Relaxed structures: SiGe5N8

A uniaxial stress strained SiGe5N8 along [001]. Positive strain is tensile. Indices refer to the conventional cell of the ordered crystal (Pm). On the hexagonal axes of the simpler crystal in which Ge and Si aren't told apart, [001] is of the type <11-20>. The atoms and the rest of the lattice relaxed, so that the only stress is the imposed one.

SiGe5N8 (Pm), -0.75% uniaxial strain along [001], relaxed in r2SCAN (VASP):
{"group": "Pm", "cell": {"a": 7.921, "b": 3.054, "c": 7.973, "beta": 119.59}, "sites": [["Ge", "1a", 0.7637, 0, 0.1717], ["Ge", "1a", 0.8261, 0, 0.5888], ["Ge", "1b", 0.1755, 0.5, 0.405], ["Ge", "1b", 0.2354, 0.5, 0.8342], ["Ge", "1b", 0.5949, 0.5, 0.7663], ["N", "1a", 0.0289, 0, 0.3285], ["N", "1a", 0.3013, 0, 0.9832], ["N", "1a", 0.6562, 0, 0.3287], ["N", "1a", 0.6716, 0, 0.6993], ["N", "1b", 0.333, 0.5, 0.6681], ["N", "1b", 0.3394, 0.5, 0.299], ["N", "1b", 0.6951, 0.5, 0.0281], ["N", "1b", 0.972, 0.5, 0.665], ["Si", "1a", 0.4068, 0, 0.234]]}

SiGe5N8 (Pm), +0.75% uniaxial strain along [001], relaxed in r2SCAN (VASP):
{"group": "Pm", "cell": {"a": 7.963, "b": 3.049, "c": 7.982, "beta": 119.44}, "sites": [["Ge", "1a", 0.2332, 0, 0.8269], ["Ge", "1a", 0.5894, 0, 0.7627], ["Ge", "1b", 0.4039, 0.5, 0.2366], ["Ge", "1b", 0.7745, 0.5, 0.1746], ["Ge", "1b", 0.8268, 0.5, 0.5922], ["N", "1a", 0.3215, 0, 0.3044], ["N", "1a", 0.326, 0, 0.6572], ["N", "1a", 0.7043, 0, 0.0278], ["N", "1a", 0.9707, 0, 0.6711], ["N", "1b", 0.0418, 0.5, 0.3409], ["N", "1b", 0.3044, 0.5, 0.973], ["N", "1b", 0.6626, 0.5, 0.6912], ["N", "1b", 0.6664, 0.5, 0.332], ["Si", "1a", 0.1745, 0, 0.4096]]}

SiGe5N8 (Pm), +1.5% uniaxial strain along [001], relaxed in r2SCAN (VASP):
{"group": "Pm", "cell": {"a": 7.958, "b": 3.047, "c": 7.972, "beta": 118.88}, "sites": [["Ge", "1a", 0.2309, 0, 0.8274], ["Ge", "1a", 0.5878, 0, 0.7621], ["Ge", "1b", 0.4055, 0.5, 0.2373], ["Ge", "1b", 0.7769, 0.5, 0.174], ["Ge", "1b", 0.8259, 0.5, 0.5908], ["N", "1a", 0.3235, 0, 0.306], ["N", "1a", 0.3251, 0, 0.6578], ["N", "1a", 0.7064, 0, 0.0272], ["N", "1a", 0.9696, 0, 0.6709], ["N", "1b", 0.0426, 0.5, 0.3416], ["N", "1b", 0.3029, 0.5, 0.9735], ["N", "1b", 0.66, 0.5, 0.689], ["N", "1b", 0.6674, 0.5, 0.3314], ["Si", "1a", 0.1754, 0, 0.4109]]}

SiGe5N8 (Pm), +1.5% uniaxial strain along [001], other dimensions held, relaxed in r2SCAN (VASP):
{"group": "Pm", "cell": {"a": 7.995, "b": 3.052, "c": 8.02, "beta": 119.23}, "sites": [["Ge", "1a", 0.2317, 0, 0.8262], ["Ge", "1a", 0.589, 0, 0.7633], ["Ge", "1b", 0.4044, 0.5, 0.2361], ["Ge", "1b", 0.7759, 0.5, 0.1751], ["Ge", "1b", 0.8257, 0.5, 0.5914], ["N", "1a", 0.3226, 0, 0.305], ["N", "1a", 0.3258, 0, 0.6574], ["N", "1a", 0.705, 0, 0.0281], ["N", "1a", 0.9698, 0, 0.6702], ["N", "1b", 0.0426, 0.5, 0.3413], ["N", "1b", 0.3031, 0.5, 0.9726], ["N", "1b", 0.6622, 0.5, 0.6913], ["N", "1b", 0.6666, 0.5, 0.3317], ["Si", "1a", 0.1756, 0, 0.4103]]}
